Relaxed structures: GeSiO4

In GeSiO4, one Si atom in 4 was replaced by B or Ga. All runs used one cell of 24 atoms, in which the atoms and the lattice relaxed.

B substituting for Si in GeSiO4 (P21), 1 in 4, spin-polarized, relaxed in PBE (VASP):
24
Lattice="4.9957 -5.0067 0.0296 5.0085 5.0194 0.0066 4.994 -0.0097 7.0026" pbc="T T T"
O 5.25 4.28 0.591
O 4.95 -0.723 0.683
Ge 5.459 -4.022 0.955
Ge 5.164 1.003 0.995
O 6.865 1.296 1.345
O 7.141 -3.829 1.415
O 9.378 1.481 2.242
O 4.264 1.452 2.475
B 7.784 -3.479 2.68
Si 7.804 1.543 2.662
O 7.516 -2.078 3.006
O 7.543 3.028 3.263
O 7.442 -4.355 3.782
O 7.515 0.431 3.817
Si 7.197 -1.094 4.28
Si 12.191 -0.828 4.378
O 5.605 -1.202 4.643
O 10.604 -0.895 4.77
O 8.016 -1.474 5.642
O 13.035 -1.029 5.769
Ge 9.7 -1.538 6.132
Ge 9.688 3.501 6.112
O 10.146 -3.224 6.411
O 9.714 1.775 6.479

Ga substituting for Si in GeSiO4 (P21), 1 in 4, spin-polarized, relaxed in PBE (VASP):
24
Lattice="5.1581 -5.1924 0.0272 5.1307 5.1651 0.024 5.1454 -0.0158 7.2267" pbc="T T T"
O 5.282 -0.701 0.575
O 4.959 4.477 0.629
Ge 5.389 -4.172 0.919
Ge 5.552 1.015 0.93
O 7.103 -4.028 1.184
O 7.253 1.187 1.37
O 4.65 1.54 2.334
O 9.649 1.489 2.401
Ga 7.999 -3.634 2.735
Si 8.049 1.564 2.746
O 7.693 3.081 3.231
O 7.602 -1.951 3.336
O 7.715 0.578 3.998
O 7.765 -4.779 4.154
Si 7.41 4.036 4.525
Si 7.396 -0.92 4.562
O 10.978 -1.256 4.937
O 5.821 -0.942 5.026
O 8.288 3.564 5.823
O 8.305 -1.212 5.89
Ge 9.959 -1.582 6.341
Ge 9.964 3.56 6.351
O 10.404 1.877 6.645
O 10.027 -3.308 6.692
